Relaxed structures: HfTaC2

One point defect at a time was put into HfTaC2: C vacancy; Hf vacancy. The perfect cell has 28 atoms. Its lattice was held, and the atoms relaxed.

A neutral C vacancy in HfTaC2 (R-3m), 28-atom cell, relaxed in r2SCAN (VASP):
{"group": "R3", "cell": {"a": 8.485, "c": 15.781}, "sites": [["C", "3a", 0, 0, 0.7468], ["C", "9b", 0.0467, 0.2385, 0.4139], ["C", "9b", 0.0481, 0.239, 0.9195], ["C", "9b", 0.14, 0.7128, 0.7471], ["C", "9b", 0.1419, 0.7149, 0.2527], ["Hf", "3a", 0, 0, 0.5006], ["Hf", "9b", 0.046, 0.2437, 0.1636], ["Hf", "9b", 0.1417, 0.7126, 0.501], ["Ta", "3a", 0, 0, 0.9989], ["Ta", "9b", 0.0453, 0.2382, 0.6659], ["Ta", "9b", 0.1312, 0.7121, 0.0032]]}
